Sn4TiS4Se6 (P3m1)

Sn4TiS4Se6 was built from Sn4GeS4Se6 (P3m1; itself made from SnSe2 by substitution) by replacing Ge by Ti.

The geometry is from HSE06+D3 (VASP, 500 eV cutoff) under symmetry constraints. Values from r2SCAN+D3(BJ) (VASP) and the machine-learned potential PET-OMat-S+D3(BJ) follow a separate relaxation.

Computing times, on virtual CPUs of a shared Intel Xeon server
Method | k-points | One run
HSE06+D3 (VASP) | 4×4×1 | 18 min on 16 CPUs
r2SCAN+D3(BJ) (VASP) | 7×7×1 | 5.4 min on 2 CPUs
r2SCAN (VASP) | 7×7×1 | 49 min on 1 CPU
TASK (VASP) | 7×7×1 | 39 min on 1 CPU
PET-OMat-S+D3(BJ) | n/a | under 1 s on 1 CPU
One run is the wall time to compute the 15-atom cell from scratch, at fixed geometry with those k-points, plus any analysis of its bands, orbitals and charges, which differs between methods. Semilocal runs correct the energies, forces and stresses of HSE06+D3 (VASP) for a coarse k-mesh, and a single run's time leaves them out.

The formation energy's elemental references include the S8 molecule. HSE06+D3 (VASP): In tests on layered crystals, this functional mostly had a layer's own lattice within 1%, but put the layers 2 to 3% too far apart. The HSE06+D3 k-mesh is coarse, which can put its gap about 0.05 eV off.

The crystal is trigonal (P3m1). Its primitive cell in extended XYZ format, in Å:
15
Lattice="0 3.2047 1.8502 0 -3.2047 1.8502 31.1047 0 0" pbc="T T T"
S 7.492 -1.068 1.85
S 20.221 -1.068 1.85
S 29.62 1.068 1.85
S 26.479 -1.068 1.85
Ti 6.272 0 0
Se 4.783 1.068 1.85
Se 1.547 -1.068 1.85
Se 10.703 1.068 1.85
Se 17.188 1.068 1.85
Se 13.902 -1.068 1.85
Se 23.447 1.068 1.85
Sn 31.058 0 0
Sn 12.302 0 0
Sn 18.782 0 0
Sn 25.04 0 0

Property | HSE06+D3 | r2SCAN+D3(BJ) | PET-OMat-S+D3(BJ)
Band gap (eV) | 1.11 | 0.59 | n/a
Formation energy (eV/atom) | n/a | −0.652 | −0.571
Volume per atom (Å³) | 24.59 | 24.17 | 23.64
Bulk modulus (GPa) | n/a | n/a | 37

In HSE06+D3 the gap is nearly direct; the conduction edge is mainly Ti d. Rev-vdW-DF2 in the program VASP disagrees on the band gap, giving 0.23 eV. All-electron LDA in the program FLEUR disagrees on the band gap, giving 0.25 eV.

At 0 K, PET-OMat-S+D3(BJ) finds it unstable, with imaginary vibration in a supercell of 60 atoms (down to 74i cm⁻¹).